Relaxed structures: HfZrVN3

Films of HfZrVN3 with (11-20) faces were cut to different thicknesses. Each has the bulk's composition, and bare surfaces. The in-plane lattice was held at the bulk's, and all atoms relaxed.

The (11-20) surface of HfZrVN3 (P3m1), 4.7 Å film, relaxed in PBE (doubtful):
18
Lattice="7.5534 0 0 0 5.479 0 0 0 16.1633" pbc="T T F"
N 5.196 0.815 6.531
Hf 1.226 0.864 6.516
Zr 3.877 2.651 6.543
N 2.454 4.573 6.508
N 7.432 2.721 6.654
V 6.211 4.727 6.852
N 7.543 0.09 8.082
N 2.476 1.804 8.082
V 6.379 2.02 8.082
Hf 1.239 3.643 8.082
N 5.087 3.62 8.082
Zr 3.796 5.43 8.082
V 6.211 4.727 9.312
N 7.432 2.721 9.509
N 5.196 0.815 9.632
Hf 1.226 0.864 9.647
Zr 3.877 2.651 9.62
N 2.454 4.573 9.655

The (11-20) surface of HfZrVN3 (P3m1), 6.3 Å film, relaxed in PBE (doubtful):
24
Lattice="7.5534 0 0 0 5.479 0 0 0 17.745" pbc="T T F"
N 5.186 0.82 6.521
Hf 1.185 0.9 6.534
Zr 3.956 2.609 6.529
N 2.453 4.637 6.537
N 7.453 2.708 6.604
V 6.234 4.72 6.946
V 6.276 1.871 7.903
N 2.47 1.816 7.987
Hf 1.199 3.657 7.985
Zr 3.813 5.44 8.038
N 7.524 0.088 8.107
N 5.123 3.608 8.068
N 7.524 2.827 9.638
N 5.123 0.869 9.677
Zr 3.813 2.701 9.707
Hf 1.199 0.918 9.76
N 2.47 4.556 9.758
V 6.276 4.611 9.842
V 6.234 1.98 10.799
N 7.453 5.447 11.141
N 2.453 1.897 11.208
Hf 1.185 3.639 11.211
N 5.186 3.559 11.224
Zr 3.956 5.348 11.216

The (11-20) surface of HfZrVN3 (P3m1), 7.9 Å film, relaxed in PBE (doubtful):
30
Lattice="7.5534 0 0 0 5.479 0 0 0 19.3267" pbc="T T F"
N 5.212 0.824 6.498
Hf 1.217 0.914 6.511
Zr 3.982 2.601 6.533
N 2.447 4.631 6.555
N 7.445 2.666 6.671
V 6.212 4.74 6.924
N 2.465 1.83 8.011
V 6.274 1.837 7.971
Hf 1.194 3.67 7.971
Zr 3.827 5.446 8.011
N 7.51 0.057 8.09
N 5.139 3.616 8.097
N 5.162 0.916 9.663
Hf 1.164 0.951 9.663
Zr 3.862 2.704 9.663
N 7.484 2.809 9.663
N 2.465 4.542 9.663
V 6.196 4.601 9.663
N 7.51 0.057 11.237
N 5.139 3.616 11.229
N 2.465 1.83 11.315
Zr 3.827 5.446 11.316
V 6.274 1.837 11.355
Hf 1.194 3.67 11.356
V 6.212 4.74 12.403
N 7.445 2.666 12.655
N 5.212 0.824 12.829
Hf 1.217 0.914 12.816
Zr 3.982 2.601 12.793
N 2.447 4.631 12.772

The (11-20) surface of HfZrVN3 (P3m1), 9.5 Å film, relaxed in PBE (doubtful):
36
Lattice="7.5534 0 0 0 5.479 0 0 0 20.9084" pbc="T T F"
N 5.18 0.826 6.501
Hf 1.25 0.886 6.504
Zr 3.922 2.61 6.515
N 2.467 4.61 6.545
N 7.446 2.684 6.64
V 6.219 4.74 6.93
V 6.311 1.829 7.865
N 2.468 1.822 8.021
Hf 1.196 3.665 7.97
Zr 3.829 5.449 8.034
N 7.518 0.064 8.084
N 5.149 3.606 8.062
Zr 3.881 2.716 9.62
N 7.464 2.772 9.638
Hf 1.15 0.949 9.65
N 5.154 0.915 9.67
N 2.466 4.559 9.68
V 6.241 4.609 9.724
N 2.466 1.82 11.229
V 6.241 1.869 11.185
N 5.154 3.654 11.239
N 7.464 0.033 11.27
Hf 1.15 3.688 11.258
Zr 3.881 5.455 11.289
N 5.149 0.866 12.847
N 7.518 2.803 12.825
Hf 1.196 0.925 12.938
Zr 3.829 2.71 12.874
N 2.468 4.562 12.887
V 6.311 4.569 13.043
V 6.219 2.001 13.979
N 7.446 5.423 14.268
N 2.467 1.87 14.363
Hf 1.25 3.625 14.404
N 5.18 3.566 14.407
Zr 3.922 5.35 14.393
